Computed properties of Sb5AsSe3Te3 (P3m1)

Sb5AsSe3Te3 was derived from Bi5AsSe3Te3 (P3m1; itself made from BiSe by substitution) by replacing Bi by Sb.

Structure relaxed by PBE+D3(BJ) in the program GPAW. Also run on that structure: the hybrid r2SCANh (VASP).

Computing times, on virtual CPUs of a shared server
Method | k-points | One run
PBE+D3(BJ) (GPAW) | 9×9×2 | 5.8 min on 8 CPUs
r2SCANh (VASP) | 5×5×1 | not given
One run is the wall time to compute the 12-atom cell from scratch, at fixed geometry with those k-points, plus any analysis of its bands, orbitals and charges, which differs between methods.

The r2SCANh k-mesh misses a band edge, which was reached by a step of 0.40 eV along the PBE+D3(BJ) bands. Spin-orbit coupling is left out of the properties listed below, though the crystal holds Te.

The crystal is trigonal (P3m1). Its primitive cell in POSCAR format:
Sb5AsSe3Te3
1.0
-2.0672 3.5806 0
-2.0672 -3.5806 0
0 0 22.5853
As Se Te Sb
1 3 3 5
Direct
0.3333 0.6667 0.2969
0 0 0.3551
0.3333 0.6667 0.7921
0.3333 0.6667 0.0632
0 0 0.6347
0.6667 0.3333 0.2192
0.6667 0.3333 0.95
0.6667 0.3333 0.4508
0.3333 0.6667 0.5224
0.6667 0.3333 0.7135
0 0 0.8722
0 0 0.1299

Property | Method and value
Band gap (eV) | r2SCANh gives 0.28
Formation energy (eV/atom) | PBE+D3(BJ) gives −0.124
Volume per atom (Å³) | PBE+D3(BJ) gives 27.86